Crystal record: Ag3AuSn2Ti2Te8 (C2)

This crystal was modelled from Ag2SnGeTe4 (Fmm2) by replacing Ge by Ti, then replacing 25% of the Ag by Au in an ordered pattern.

Method
r2SCAN: meta-GGA DFT (our DFT code), gave the structure
HSE06: hybrid DFT (VASP), at the r2SCAN geometry
PBEsol: plane-wave DFT (VASP), relaxed for itself

Computing times, on virtual CPUs of a shared AMD EPYC server
Method | k-points | One run
r2SCAN (our DFT code) | 4×4×3 | 2.3 min on 2 CPUs
r2SCAN (VASP) | 4×4×3 | not given
PBEsol (VASP) | 4×4×3 | not given
r2SCAN+D3(BJ) (our DFT code) | 4×4×3 | 81 s on 2 CPUs
HSE06 (VASP) | 2×2×2 | not given
One run is the wall time to compute the 16-atom cell from scratch, at fixed geometry with those k-points, plus any analysis of its bands, orbitals and charges, which differs between methods.

Spin-orbit coupling is left out of the properties listed below, though the crystal holds Te.

Structure
The crystal is monoclinic (C2). Its primitive cell in extended XYZ format, in Å:
16
Lattice="-0.0051 -4.8887 -6.152 -0.0051 -4.8887 6.152 -8.861 -0.0101 0" pbc="T T T"
Ti -4.419 -4.864 2.85
Ti -0.022 -4.918 -3.302
Au -6.648 -2.452 -0.064
Ag -2.223 -7.336 0.026
Ag -6.653 -7.341 -0.018
Ag -2.218 -2.447 -0.046
Sn -4.498 -4.897 -2.867
Sn -8.804 -4.895 3.285
Te -4.423 -7.722 -1.702
Te -8.847 -2.887 -1.72
Te -4.45 -2.017 -1.72
Te -0.022 -6.949 -1.702
Te -2.232 -4.907 -4.783
Te -6.588 -4.843 1.294
Te -6.713 -4.949 -4.858
Te -2.209 -4.875 1.369

Stability
At 0 K, the machine-learned potential PET-MAD-S 1.6 finds a vibration that is very soft or unstable.

Properties
Property | r2SCAN | HSE06 | PBEsol
Band gap (eV) | 0.22 | 0.64 | 0.00
Formation energy (eV/atom) | −0.283 | n/a | −0.167
Volume per atom (Å³) | 33.31 | n/a | 32.15